Monoclinic Sn5CdO6 from first principles

This crystal was modelled from Mg5ZnO6 (Cm; itself made from MgO by substitution) by replacing Zn by Cd, then replacing Mg by Sn.

PBEsol: plane-wave DFT, gave the structure
HSE06: hybrid DFT, at the PBEsol geometry
r2SCAN: meta-GGA DFT, at the PBEsol geometry

Computing times, on virtual CPUs of a shared Intel Xeon (Granite Rapids) server
Method | k-points | One run
PBEsol | 10×10×5 | 3.3 min on 2 CPUs
r2SCAN | 10×10×5 | 5 min on 2 CPUs
HSE06 | 6×6×3 | 5 min on 6 CPUs
One run is the wall time to compute the 12-atom cell from scratch, at fixed geometry with those k-points, plus any analysis of its bands, orbitals and charges, which differs between methods.

An atom moved by 0.9 Å as the cell relaxed, so its bonds may not be those that it was built with. The cell's proportions changed by 63% as it relaxed. A machine-learned potential finds that this structure, once disturbed, distorts and gains at least 38 meV per atom. The HSE06 k-mesh misses a band edge, which was reached by a step of 0.27 eV along the PBEsol bands.

The crystal is monoclinic, Cm (No. 8), with a = 15.381 Å, b = 3.830 Å, c = 6.859 Å, β = 97.2°. Its sites are O 2a (0.2371, 0, 0.127), 2a (0.7542, 0, 0.868), 2a (0.9124, 0, 0.510), 2a (0.4176, 0, 0.206), 2a (0.5798, 0, 0.774), 2a (0.0921, 0, 0.520); Sn 2a (0.3335, 0, 0.921), 2a (0.6623, 0, 0.079), 2a (0.3366, 0, 0.438), 2a (0.6699, 0, 0.560), 2a (0.0069, 0, 0.759); Cd 2a (0.9976, 0, 0.238). Cd has 4 O at 2.27 to 2.41 Å; Sn has 4 O at 2.10 to 2.46 Å.

Property | PBEsol | HSE06 | r2SCAN
Band gap (eV) | 0.43 | 0.97 | 0.62
Formation energy (eV/atom) | −1.168 | n/a | n/a
Volume per atom (Å³) | 16.70 | n/a | n/a
Harmonic-mean electron mass (m_e) | 0.273 | n/a | 0.289

In PBEsol the gap is indirect; the valence edge is mainly O p and Sn s. The machine-learned potential MACE-MPA-0 has no result, as it relaxes the crystal to another structure.